Relaxed structures: SrAl3Si

In SrAl3Si, one Si atom in 5 was replaced by Zn, Ge or Sb. All runs used one cell of 25 atoms, in which the atoms and the lattice relaxed.

SrAl3Si (I4mm), relaxed in r2SCAN:
{"group": "I4mm", "cell": {"a": 4.456, "c": 10.68}, "sites": [["Al", "2a", 0, 0, 0.6212], ["Al", "4b", 0, 0.5, 0.2545], ["Si", "2a", 0, 0, 0.3814], ["Sr", "2a", 0, 0, 0.9994]]}

SrAl3Si (I4mm), relaxed in PBEsol:
{"group": "I4mm", "cell": {"a": 4.42, "c": 10.646}, "sites": [["Al", "2a", 0, 0, 0.6198], ["Al", "4b", 0, 0.5, 0.2547], ["Si", "2a", 0, 0, 0.3822], ["Sr", "2a", 0, 0, 0.9995]]}

SrAl3Si (I4mm), relaxed in r2SCAN+SOC:
{"group": "I4mm", "cell": {"a": 4.461, "c": 10.657}, "sites": [["Al", "2a", 0, 0, 0.6213], ["Al", "4b", 0, 0.5, 0.2545], ["Si", "2a", 0, 0, 0.3813], ["Sr", "2a", 0, 0, 0.9993]]}

SrAl3Si (I4mm), relaxed in HSE06:
{"group": "I4mm", "cell": {"a": 4.474, "c": 10.619}, "sites": [["Al", "2a", 0, 0, 0.6208], ["Al", "4b", 0, 0.5, 0.2547], ["Si", "2a", 0, 0, 0.381], ["Sr", "2a", 0, 0, 0.9997]]}

Zn substituting for Si in SrAl3Si (I4mm), 1 in 5, relaxed in r2SCAN:
{"group": "I4", "cell": {"a": 9.917, "c": 10.754}, "sites": [["Al", "2a", 0, 0, 0.621], ["Al", "4b", 0, 0.5, 0.2536], ["Al", "8c", 0.0981, 0.1961, 0.2543], ["Al", "8c", 0.0999, 0.2011, 0.7557], ["Al", "8c", 0.1002, 0.6994, 0.1187], ["Si", "8c", 0.1007, 0.6981, 0.8822], ["Sr", "2a", 0, 0, 0.9964], ["Sr", "8c", 0.1013, 0.7005, 0.5001], ["Zn", "2a", 0, 0, 0.3868]]}

Zn substituting for Si in SrAl3Si (I4mm), 1 in 5, relaxed in PBEsol:
{"group": "I4", "cell": {"a": 9.816, "c": 10.757}, "sites": [["Al", "2a", 0, 0, 0.619], ["Al", "4b", 0, 0.5, 0.2539], ["Al", "8c", 0.0982, 0.1962, 0.2549], ["Al", "8c", 0.0999, 0.2011, 0.7556], ["Al", "8c", 0.1003, 0.6997, 0.1173], ["Si", "8c", 0.1012, 0.6983, 0.883], ["Sr", "2a", 0, 0, 0.9967], ["Sr", "8c", 0.1015, 0.6996, 0.5002], ["Zn", "2a", 0, 0, 0.3873]]}

Zn substituting for Si in SrAl3Si (I4mm), 1 in 5, relaxed in HSE06:
{"group": "I4", "cell": {"a": 9.941, "c": 10.741}, "sites": [["Al", "2a", 0, 0, 0.6224], ["Al", "4b", 0, 0.5, 0.2535], ["Al", "8c", 0.0986, 0.1973, 0.2534], ["Al", "8c", 0.1002, 0.201, 0.7564], ["Al", "8c", 0.1004, 0.6991, 0.118], ["Si", "8c", 0.1002, 0.6978, 0.8823], ["Sr", "2a", 0, 0, 0.9967], ["Sr", "8c", 0.1014, 0.7006, 0.5004], ["Zn", "2a", 0, 0, 0.3871]]}

Ge substituting for Si in SrAl3Si (I4mm), 1 in 5, relaxed in r2SCAN:
{"group": "I4", "cell": {"a": 9.966, "c": 10.725}, "sites": [["Al", "2a", 0, 0, 0.6242], ["Al", "4b", 0, 0.5, 0.2544], ["Al", "8c", 0.1, 0.2005, 0.755], ["Al", "8c", 0.1002, 0.6996, 0.1211], ["Al", "8c", 0.1021, 0.2042, 0.2527], ["Ge", "2a", 0, 0, 0.3825], ["Si", "8c", 0.0997, 0.7, 0.882], ["Sr", "2a", 0, 0, 0.9999], ["Sr", "8c", 0.0999, 0.6995, 0.4991]]}

Ge substituting for Si in SrAl3Si (I4mm), 1 in 5, relaxed in PBEsol:
{"group": "I4", "cell": {"a": 9.883, "c": 10.701}, "sites": [["Al", "2a", 0, 0, 0.6228], ["Al", "4b", 0, 0.5, 0.2547], ["Al", "8c", 0.1001, 0.2004, 0.7553], ["Al", "8c", 0.1003, 0.6995, 0.1197], ["Al", "8c", 0.1019, 0.2039, 0.2528], ["Ge", "2a", 0, 0, 0.3832], ["Si", "8c", 0.0996, 0.6999, 0.883], ["Sr", "2a", 0, 0, 0.9998], ["Sr", "8c", 0.1001, 0.6992, 0.4992]]}

Ge substituting for Si in SrAl3Si (I4mm), 1 in 5, relaxed in HSE06:
{"group": "I4", "cell": {"a": 10.008, "c": 10.668}, "sites": [["Al", "2a", 0, 0, 0.6238], ["Al", "4b", 0, 0.5, 0.2546], ["Al", "8c", 0.0997, 0.2004, 0.7552], ["Al", "8c", 0.1003, 0.6995, 0.1208], ["Al", "8c", 0.1021, 0.2042, 0.2528], ["Ge", "2a", 0, 0, 0.3818], ["Si", "8c", 0.0998, 0.7, 0.8817], ["Sr", "2a", 0, 0, 0.0007], ["Sr", "8c", 0.1001, 0.6993, 0.4994]]}

Sb substituting for Si in SrAl3Si (I4mm), 1 in 5, relaxed in r2SCAN:
{"group": "I4", "cell": {"a": 10.106, "c": 10.735}, "sites": [["Al", "2a", 0, 0, 0.6337], ["Al", "4b", 0, 0.5, 0.2546], ["Al", "8c", 0.1009, 0.6985, 0.1233], ["Al", "8c", 0.1019, 0.1997, 0.7569], ["Al", "8c", 0.1114, 0.2229, 0.2472], ["Sb", "2a", 0, 0, 0.3754], ["Si", "8c", 0.0948, 0.7017, 0.8839], ["Sr", "2a", 0, 0, 0.0063], ["Sr", "8c", 0.0982, 0.6982, 0.4963]]}

Sb substituting for Si in SrAl3Si (I4mm), 1 in 5, relaxed in PBEsol:
{"group": "I4", "cell": {"a": 10.014, "c": 10.717}, "sites": [["Al", "2a", 0, 0, 0.6317], ["Al", "4b", 0, 0.5, 0.2553], ["Al", "8c", 0.1012, 0.6982, 0.1218], ["Al", "8c", 0.1015, 0.1996, 0.7573], ["Al", "8c", 0.1107, 0.2218, 0.2471], ["Sb", "2a", 0, 0, 0.3753], ["Si", "8c", 0.0949, 0.7015, 0.885], ["Sr", "2a", 0, 0, 0.0055], ["Sr", "8c", 0.0988, 0.6979, 0.4968]]}

Sb substituting for Si in SrAl3Si (I4mm), 1 in 5, relaxed in r2SCAN+SOC:
{"group": "I4", "cell": {"a": 10.101, "c": 10.741}, "sites": [["Al", "2a", 0, 0, 0.6337], ["Al", "4b", 0, 0.5, 0.2546], ["Al", "8c", 0.1008, 0.6985, 0.1233], ["Al", "8c", 0.1019, 0.1997, 0.7568], ["Al", "8c", 0.1114, 0.223, 0.2472], ["Sb", "2a", 0, 0, 0.3755], ["Si", "8c", 0.0948, 0.7017, 0.884], ["Sr", "2a", 0, 0, 0.0063], ["Sr", "8c", 0.0983, 0.6983, 0.4963]]}

Sb substituting for Si in SrAl3Si (I4mm), 1 in 5, relaxed in HSE06:
{"group": "I4", "cell": {"a": 10.146, "c": 10.671}, "sites": [["Al", "2a", 0, 0, 0.6333], ["Al", "4b", 0, 0.5, 0.255], ["Al", "8c", 0.1008, 0.6986, 0.1229], ["Al", "8c", 0.1013, 0.2, 0.7569], ["Al", "8c", 0.1106, 0.2214, 0.2476], ["Sb", "2a", 0, 0, 0.3754], ["Si", "8c", 0.0955, 0.7017, 0.8833], ["Sr", "2a", 0, 0, 0.0066], ["Sr", "8c", 0.0983, 0.6978, 0.4968]]}
